Relaxed structures: Ag4VO4

Biaxial strain was applied to Ag4VO4 in the (100) plane. Positive strain is tensile. Indices refer to the conventional cell of the ordered crystal (I-4). The atoms and the rest of the lattice relaxed, so that the only stress is the imposed one.

Ag4VO4 (I-4), relaxed in PBEsol (Quantum ESPRESSO):
{"group": "I-4", "cell": {"a": 7.799, "c": 4.242}, "sites": [["Ag", "8g", 0.0718, 0.3385, 0.4976], ["O", "8g", 0.1086, 0.8481, 0.7801], ["V", "2a", 0, 0, 0]]}

Ag4VO4 (I-4), -0.5% biaxial strain in the (100) plane, relaxed in PBEsol (Quantum ESPRESSO):
{"group": "C2", "cell": {"a": 11.034, "b": 4.221, "c": 7.76, "beta": 134.66}, "sites": [["Ag", "4c", 0.0726, 0.5008, 0.411], ["Ag", "4c", 0.1611, 0.9962, 0.7328], ["O", "4c", 0.1086, 0.2218, 0.9565], ["O", "4c", 0.1516, 0.7808, 0.2603], ["V", "2a", 0, 0.0008, 0]]}

Ag4VO4 (I-4), +0.5% biaxial strain in the (100) plane, relaxed in PBEsol (Quantum ESPRESSO):
{"group": "C2", "cell": {"a": 11.024, "b": 4.264, "c": 7.753, "beta": 134.69}, "sites": [["Ag", "4c", 0.0718, 0.4989, 0.4099], ["Ag", "4c", 0.1615, 0.0042, 0.7325], ["O", "4c", 0.1084, 0.7794, 0.9562], ["O", "4c", 0.1517, 0.218, 0.2602], ["V", "2a", 0, 0.9992, 0]]}

Ag4VO4 (I-4), +1% biaxial strain in the (100) plane, relaxed in PBEsol (Quantum ESPRESSO):
{"group": "C2", "cell": {"a": 11.017, "b": 4.285, "c": 7.705, "beta": 134.36}, "sites": [["Ag", "4c", 0.072, 0.5002, 0.7343], ["Ag", "4c", 0.1616, 0.9945, 0.5913], ["O", "4c", 0.1083, 0.2211, 0.2608], ["O", "4c", 0.1514, 0.7835, 0.0429], ["V", "2a", 0, 0.0013, 0]]}

Ag4VO4 (I-4), +1% biaxial strain in the (100) plane, other dimensions held, relaxed in PBEsol (Quantum ESPRESSO):
{"group": "C2", "cell": {"a": 11.085, "b": 4.285, "c": 7.799, "beta": 134.71}, "sites": [["Ag", "4c", 0.0715, 0.5015, 0.7336], ["Ag", "4c", 0.1618, 0.9963, 0.591], ["O", "4c", 0.1078, 0.2196, 0.2594], ["O", "4c", 0.1511, 0.7823, 0.0431], ["V", "2a", 0, 0.0005, 0]]}
